Relaxed structures: Ca2Ga2O5

Biaxial strain was applied to Ca2Ga2O5 in the (001) plane. Positive strain is tensile. The atoms and the rest of the lattice relaxed, so that the only stress is the imposed one.

Ca2Ga2O5 (Ima2), relaxed in r2SCAN (VASP):
{"group": "Ima2", "cell": {"a": 14.621, "b": 5.589, "c": 5.365}, "sites": [["Ca", "8c", 0.107, 0.0275, 0.9968], ["Ga", "4a", 0, 0, 0.4852], ["Ga", "4b", 0.25, 0.5708, 0.0319], ["O", "4b", 0.25, 0.6235, 0.3821], ["O", "8c", 0.0142, 0.7457, 0.237], ["O", "8c", 0.141, 0.0698, 0.4543]]}

Ca2Ga2O5 (Ima2), -2% biaxial strain in the (001) plane, relaxed in r2SCAN (VASP):
{"group": "Ima2", "cell": {"a": 14.329, "b": 5.477, "c": 5.446}, "sites": [["Ca", "8c", 0.107, 0.5244, 0.4982], ["Ga", "4a", 0, 0, 0.5134], ["Ga", "4b", 0.25, 0.0695, 0.4667], ["O", "4b", 0.25, 0.1234, 0.1236], ["O", "8c", 0.0155, 0.2444, 0.2614], ["O", "8c", 0.1406, 0.5726, 0.0509]]}

Ca2Ga2O5 (Ima2), -2% biaxial strain in the (001) plane, relaxed in PBEsol (VASP):
{"group": "Ima2", "cell": {"a": 14.233, "b": 5.472, "c": 5.438}, "sites": [["Ca", "8c", 0.1071, 0.0248, 0.0038], ["Ga", "4a", 0, 0, 0.4874], ["Ga", "4b", 0.25, 0.5689, 0.0329], ["O", "4b", 0.25, 0.6226, 0.3767], ["O", "8c", 0.0165, 0.7435, 0.24], ["O", "8c", 0.1409, 0.076, 0.4454]]}

Ca2Ga2O5 (Ima2), -1% biaxial strain in the (001) plane, relaxed in r2SCAN (VASP):
{"group": "Ima2", "cell": {"a": 14.475, "b": 5.533, "c": 5.405}, "sites": [["Ca", "8c", 0.107, 0.5259, 0.5006], ["Ga", "4a", 0, 0, 0.5141], ["Ga", "4b", 0.25, 0.0701, 0.4675], ["O", "4b", 0.25, 0.1235, 0.1208], ["O", "8c", 0.0148, 0.2451, 0.2621], ["O", "8c", 0.1408, 0.5712, 0.0483]]}

Ca2Ga2O5 (Ima2), -1% biaxial strain in the (001) plane, relaxed in PBEsol (VASP):
{"group": "Ima2", "cell": {"a": 14.378, "b": 5.527, "c": 5.397}, "sites": [["Ca", "8c", 0.1071, 0.5264, 0.4986], ["Ga", "4a", 0, 0, 0.5132], ["Ga", "4b", 0.25, 0.0697, 0.468], ["O", "4b", 0.25, 0.1226, 0.1205], ["O", "8c", 0.0159, 0.2442, 0.2608], ["O", "8c", 0.141, 0.5745, 0.052]]}

Ca2Ga2O5 (Ima2), +1% biaxial strain in the (001) plane, relaxed in r2SCAN (VASP):
{"group": "Ima2", "cell": {"a": 14.767, "b": 5.645, "c": 5.328}, "sites": [["Ca", "8c", 0.1071, 0.5291, 0.5055], ["Ga", "4a", 0, 0, 0.5156], ["Ga", "4b", 0.25, 0.0714, 0.4685], ["O", "4b", 0.25, 0.1237, 0.1151], ["O", "8c", 0.0134, 0.2462, 0.2639], ["O", "8c", 0.1412, 0.5684, 0.0433]]}

Ca2Ga2O5 (Ima2), +1% biaxial strain in the (001) plane, relaxed in PBEsol (VASP):
{"group": "Ima2", "cell": {"a": 14.668, "b": 5.639, "c": 5.32}, "sites": [["Ca", "8c", 0.1073, 0.0296, 0.9968], ["Ga", "4a", 0, 0, 0.4856], ["Ga", "4b", 0.25, 0.5712, 0.0301], ["O", "4b", 0.25, 0.6231, 0.3844], ["O", "8c", 0.0144, 0.7453, 0.2378], ["O", "8c", 0.1414, 0.0717, 0.4529]]}

Ca2Ga2O5 (Ima2), +2% biaxial strain in the (001) plane, relaxed in r2SCAN (VASP):
{"group": "Ima2", "cell": {"a": 14.913, "b": 5.701, "c": 5.293}, "sites": [["Ca", "8c", 0.1073, 0.0307, 0.9924], ["Ga", "4a", 0, 0, 0.4838], ["Ga", "4b", 0.25, 0.5723, 0.0309], ["O", "4b", 0.25, 0.6239, 0.3873], ["O", "8c", 0.0126, 0.7467, 0.2353], ["O", "8c", 0.1415, 0.0669, 0.4589]]}

Ca2Ga2O5 (Ima2), +2% biaxial strain in the (001) plane, relaxed in PBEsol (VASP):
{"group": "Ima2", "cell": {"a": 14.813, "b": 5.695, "c": 5.284}, "sites": [["Ca", "8c", 0.1074, 0.0314, 0.9947], ["Ga", "4a", 0, 0, 0.485], ["Ga", "4b", 0.25, 0.5721, 0.0295], ["O", "4b", 0.25, 0.6232, 0.3869], ["O", "8c", 0.0135, 0.7457, 0.2372], ["O", "8c", 0.1417, 0.0702, 0.4551]]}

Ca2Ga2O5 (Ima2), +2% biaxial strain in the (001) plane, other dimensions held, relaxed in r2SCAN (VASP):
{"group": "Ima2", "cell": {"a": 14.913, "b": 5.701, "c": 5.365}, "sites": [["Ca", "8c", 0.1072, 0.5306, 0.5056], ["Ga", "4a", 0, 0, 0.5152], ["Ga", "4b", 0.25, 0.0728, 0.4691], ["O", "4b", 0.25, 0.1249, 0.1167], ["O", "8c", 0.0125, 0.2466, 0.2641], ["O", "8c", 0.1415, 0.5668, 0.0421]]}

Ca2Ga2O5 (Ima2), +2% biaxial strain in the (001) plane, other dimensions held, relaxed in PBEsol (VASP):
{"group": "Ima2", "cell": {"a": 14.813, "b": 5.695, "c": 5.357}, "sites": [["Ca", "8c", 0.1073, 0.5314, 0.5033], ["Ga", "4a", 0, 0, 0.5142], ["Ga", "4b", 0.25, 0.0727, 0.4701], ["O", "4b", 0.25, 0.1239, 0.1166], ["O", "8c", 0.0133, 0.2457, 0.2626], ["O", "8c", 0.1417, 0.5699, 0.046]]}
